Relaxed structures: Pb7Se2Te5

In Pb7Se2Te5, one Pb atom in 14 (site 1 of 4) was replaced by Sn, Sb or Bi. All runs used one cell of 28 atoms, in which the atoms and the lattice relaxed.

Pb7Se2Te5 (P-1), relaxed in r2SCAN:
{"group": "P-1", "cell": {"a": 4.546, "b": 7.879, "c": 13.648, "alpha": 95.6, "beta": 90.02, "gamma": 106.75}, "sites": [["Pb", "1b", 0, 0, 0.5], ["Pb", "2i", 0.1436, 0.287, 0.078], ["Pb", "2i", 0.2946, 0.5887, 0.6474], ["Pb", "2i", 0.4378, 0.8754, 0.2199], ["Se", "2i", 0.0712, 0.1425, 0.2899], ["Te", "1d", 0.5, 0, 0], ["Te", "2i", 0.2076, 0.4156, 0.8584], ["Te", "2i", 0.3532, 0.7067, 0.4274]]}

Sn substituting for Pb (site 1 of 4) in Pb7Se2Te5 (P-1), 1 in 14, relaxed in r2SCAN:
28
Lattice="-7.5324 2.2705 0.0058 -0.0013 9.0776 0.0042 1.3786 -4.5453 -13.5517" pbc="T T T"
Pb -4.101 -2.269 -12.476
Pb -4.098 2.265 -12.478
Te -1.967 -0.015 -11.641
Te -1.958 4.528 -11.645
Pb 0.151 -2.271 -10.56
Pb 0.16 2.276 -10.573
Se -5.488 2.258 -9.635
Se -5.49 6.794 -9.638
Pb -3.533 4.54 -8.758
Pb -3.538 0.01 -8.732
Te -1.423 2.258 -7.777
Te -1.428 6.797 -7.765
Pb -6.837 2.265 -6.738
Pb -6.84 6.815 -6.719
Te -4.752 -0.007 -5.757
Te -4.73 4.522 -5.792
Pb -2.575 2.281 -4.76
Pb -2.59 6.812 -4.758
Se -0.646 -0.042 -3.931
Se -0.662 4.548 -3.934
Pb -6.285 4.551 -2.964
Sn -6.254 9.108 -2.944
Te -4.254 2.229 -1.95
Te -4.25 6.834 -1.941
Pb -2.071 4.554 -1.045
Pb -2.054 9.078 -1.046
Te -0.01 6.792 -0.059
Te -0.026 2.272 -0.017

Sn substituting for Pb (site 1 of 4) in Pb7Se2Te5 (P-1), 1 in 14, relaxed in PBEsol:
28
Lattice="-7.4268 2.2422 0.0058 -0.0037 8.9565 0.004 1.3607 -4.4848 -13.3618" pbc="T T T"
Pb -4.062 -2.246 -12.309
Pb -4.055 2.236 -12.297
Te -1.92 -0.005 -11.467
Te -1.914 4.475 -11.477
Pb 0.138 -2.244 -10.42
Pb 0.14 2.233 -10.442
Se -5.405 2.236 -9.478
Se -5.405 6.718 -9.474
Pb -3.483 4.478 -8.655
Pb -3.495 -0.002 -8.631
Te -1.395 2.239 -7.653
Te -1.405 6.714 -7.644
Pb -6.74 2.238 -6.669
Pb -6.741 6.718 -6.66
Te -4.663 0.009 -5.658
Te -4.643 4.468 -5.699
Pb -2.554 2.233 -4.689
Pb -2.576 6.717 -4.689
Se -0.625 -0.041 -3.861
Se -0.628 4.518 -3.852
Pb -6.207 4.481 -2.934
Sn -6.211 8.955 -2.93
Te -4.19 2.21 -1.903
Te -4.195 6.75 -1.895
Pb -2.062 4.48 -1.065
Pb -2.026 8.955 -1.062
Te -0.016 2.249 -0.007
Te 0.001 6.709 -0.045

Sb substituting for Pb (site 1 of 4) in Pb7Se2Te5 (P-1), 1 in 14, relaxed in r2SCAN (doubtful: the cells may differ in a second way, such as a distortion that only some of them made, so their differences needn't come from the stated change):
28
Lattice="-7.4994 2.2833 0.002 0.0002 9.1345 0.0018 1.3661 -4.5699 -13.5877" pbc="T T T"
Pb -4.087 2.286 -12.453
Pb -4.063 -2.291 -12.445
Te -2.015 0.001 -11.682
Te -1.989 4.559 -11.714
Pb 0.172 -2.286 -10.557
Pb 0.203 2.288 -10.575
Se -5.492 2.278 -9.703
Se -5.488 6.85 -9.709
Pb -3.482 4.566 -8.765
Pb -3.488 0.007 -8.734
Te -1.429 2.276 -7.824
Te -1.449 6.851 -7.801
Pb -6.793 2.284 -6.708
Pb -6.797 6.853 -6.701
Te -4.726 4.572 -5.836
Te -4.766 -0.009 -5.741
Pb -2.53 2.295 -4.774
Pb -2.525 6.844 -4.757
Se -0.664 -0.006 -3.973
Se -0.672 4.572 -3.956
Pb -6.292 4.561 -3.01
Sb -6.074 9.128 -2.902
Te -4.319 2.212 -2.008
Te -4.332 6.924 -1.999
Pb -2.022 9.138 -1.07
Pb -1.982 4.557 -1.014
Te -0.089 2.291 -0.054
Te -0.04 6.839 -0.124

Sb substituting for Pb (site 1 of 4) in Pb7Se2Te5 (P-1), 1 in 14, relaxed in PBEsol:
28
Lattice="-7.3654 2.2556 0.0207 -0.0015 9.0176 0.0016 1.3766 -4.5114 -13.3701" pbc="T T T"
Pb -3.997 -2.258 -12.283
Pb -4.007 2.255 -12.289
Te -1.912 0.003 -11.463
Te -1.886 4.504 -11.493
Pb 0.159 -2.259 -10.419
Pb 0.175 2.254 -10.432
Se -5.346 2.251 -9.48
Se -5.34 6.764 -9.478
Pb -3.418 4.506 -8.659
Pb -3.436 0.005 -8.626
Te -1.35 2.251 -7.651
Te -1.375 6.76 -7.637
Pb -6.65 2.25 -6.663
Pb -6.654 6.772 -6.659
Te -4.563 4.487 -5.69
Te -4.612 0.018 -5.596
Pb -2.513 2.27 -4.676
Pb -2.531 6.756 -4.675
Se -0.558 -0.105 -3.842
Se -0.569 4.608 -3.827
Pb -6.165 4.508 -2.944
Sb -6.131 9.02 -2.912
Te -4.222 2.193 -1.922
Te -4.227 6.824 -1.912
Pb -2.018 4.502 -1.062
Pb -2.011 9.021 -1.087
Te -0.026 6.752 -0.104
Te -0.059 2.265 -0.021

Bi substituting for Pb (site 1 of 4) in Pb7Se2Te5 (P-1), 1 in 14, relaxed in r2SCAN:
28
Lattice="-7.4885 2.2768 0.0249 0.0155 9.1581 -0.021 1.409 -4.5453 -13.551" pbc="T T T"
Pb -4.025 -2.266 -12.458
Pb -4.033 2.316 -12.478
Te -1.913 4.598 -11.654
Te -1.942 0.025 -11.621
Pb 0.179 -2.257 -10.559
Pb 0.196 2.324 -10.563
Se -5.431 2.296 -9.614
Se -5.42 6.877 -9.621
Pb -3.47 0.029 -8.765
Pb -3.458 4.601 -8.77
Te -1.367 2.299 -7.765
Te -1.378 6.879 -7.762
Pb -6.747 2.295 -6.759
Pb -6.747 6.883 -6.783
Te -4.654 4.567 -5.779
Te -4.695 0.013 -5.714
Pb -2.571 2.323 -4.771
Pb -2.536 6.87 -4.765
Se -0.6 -0.069 -3.902
Se -0.616 4.638 -3.899
Pb -6.253 4.577 -2.98
Bi -6.21 9.157 -2.971
Te -4.252 2.254 -1.939
Te -4.257 6.899 -1.945
Pb -2.002 4.562 -1.067
Pb -2.024 9.161 -1.096
Te -0.024 6.857 -0.088
Te -0.053 2.29 -0.021

Bi substituting for Pb (site 1 of 4) in Pb7Se2Te5 (P-1), 1 in 14, relaxed in PBEsol:
28
Lattice="-7.3839 2.2504 0.0214 0.0094 9.0328 -0.0188 1.3854 -4.4869 -13.3714" pbc="T T T"
Pb -3.994 -2.235 -12.271
Pb -4.002 2.28 -12.295
Te -1.895 0.028 -11.475
Te -1.872 4.535 -11.504
Pb 0.164 -2.238 -10.423
Pb 0.175 2.285 -10.422
Se -5.347 2.271 -9.489
Se -5.337 6.79 -9.497
Pb -3.433 0.019 -8.663
Pb -3.423 4.53 -8.672
Te -1.352 2.271 -7.657
Te -1.365 6.789 -7.659
Pb -6.674 2.264 -6.675
Pb -6.674 6.786 -6.685
Te -4.581 4.511 -5.705
Te -4.61 0.02 -5.644
Pb -2.549 2.28 -4.691
Pb -2.538 6.773 -4.7
Se -0.588 -0.056 -3.86
Se -0.593 4.583 -3.858
Pb -6.176 4.514 -2.95
Bi -6.14 9.032 -2.938
Te -4.188 2.233 -1.901
Te -4.188 6.798 -1.907
Pb -1.99 4.504 -1.063
Pb -2.008 9.038 -1.094
Te -0.017 6.77 -0.077
Te -0.036 2.259 -0.018
